Hexagonal Cr3C2N from first principles

Cr3C2N was built from W3C2N (P-62m; itself made from WC by substitution) by replacing W by Cr.

PBE: plane-wave DFT (Quantum ESPRESSO), gave the structure
PET-OMat-S: machine-learned potential, relaxed for itself

Computing times, on virtual CPUs of a shared server
Method | k-points | One run
PBE (Quantum ESPRESSO) | 9×9×13 | 84 s on 2 CPUs
PET-OMat-S | n/a | under 1 s on 1 CPU
One run is the wall time to compute the 6-atom cell from scratch, at fixed geometry with those k-points, plus any analysis of its bands, orbitals and charges, which differs between methods.

The density of states is a broadened average over interpolated bands, and can be 20% or more from the value at the Fermi level itself. The properties listed below are for a state without spin. Of similar compositions that were left so, about one in seven turned out to have a magnetic state that lies lower, so the missing moment may come from the set-up. The formation energy's elemental references include diamond-cubic C.

Property | Method and value
Formation energy (eV/atom) | PBE gives −0.292, PET-OMat-S gives −0.321
Volume per atom (Å³) | PBE gives 8.18, PET-OMat-S gives 8.11
Bulk modulus (GPa) | PET-OMat-S gives 387
Density of states at E_F (states/eV per atom) | PBE gives 0.40

It has no band gap in PBE, and the states at the Fermi level are mainly Cr d.

At 0 K, PET-OMat-S finds no imaginary vibration at the zone centre.

The crystal is hexagonal (P-62m). Its primitive cell in POSCAR format:
Cr3C2N
1.0
2.337 -4.0478 0
2.337 4.0478 0
0 0 2.5929
C N Cr
2 1 3
Direct
0.3333 0.6667 0.5
0.6667 0.3333 0.5
0 0 0.5
0 0.3313 0
0.6687 0.6687 0
0.3313 0 0